CrFe12Si3 (Pm-3m)

The starting structure is that of Fe13Ge3 (Pm-3m), with the Fe on one of its sites replaced by Cr, and Ge replaced by Si.

VASP relaxed the atoms and the lattice in PBE, with PBE PAW potentials (Si, Cr_pv, Fe_pv), a 520 eV cutoff, Gaussian smearing of 0.1 eV and 5×5×5 k-points along the computed cell's own vectors. The spins are collinear and spin–orbit coupling is left out, so no moment has an orbital part. An atom's moment is the part within a sphere round it, so the atoms' moments needn't add up to the cell's. In a test, such moments on V to Ni lay typically 0.2 to 0.4 μB from measured ordered moments.

Computing times, on virtual CPUs of a shared server
Method | k-points | Work | Runs | Total CPU time
PBE (VASP) | 5×5×5 | 1 cell of 16 atoms, relaxed | 5 | 2.1 h
A total includes any relaxation, mostly from another method's geometry, and further runs for band edges, spin states, other properties or references, whose cells and meshes can differ.

The PBE formation energy is against the pure elements, each relaxed by the same method, and has no fitted corrections. In a test on known compounds, such values lay typically 0.05 eV per atom from measured enthalpies, and over 0.18 in one case of ten. It doesn't show whether the crystal is stable against other compounds.

The crystal is cubic, Pm-3m (No. 221), with a = 5.613 Å. These and the sites are of the conventional cell, and the computed one has 16 atoms.

Element | Site | Position | Spin moment in PBE (μB)
Si | 3d | 0, 0, 1/2 | −0.05
Cr | 1b | 1/2, 1/2, 1/2 | −1.09
Fe | 8g | 0.2504, 0.2504, 0.2504 | 1.44
Fe | 3c | 0, 1/2, 1/2 | 2.45
Fe | 1a | 0, 0, 0 | 2.60

Property | Method and value
Net spin moment of the 16-atom cell | PBE gives 19.72 μB
Formation energy | PBE gives −0.231 eV/atom
Volume | PBE gives 11.06 Å³ per atom

In PBE the state given has antiparallel spins that don't cancel, and no gap or one of under 0.1 eV. Its spins started with sizes of 3 μB on Cr and 3 μB on Fe. The crystal was first relaxed from a start with parallel spins, and two other patterns of signs were then tried at that geometry. Both ended with much the same moments as the first. An order that wasn't tried may lie lower. The relaxation kept the symmetry of the atoms and their starting spins. Any distortions of under 0.02 Å were then averaged out.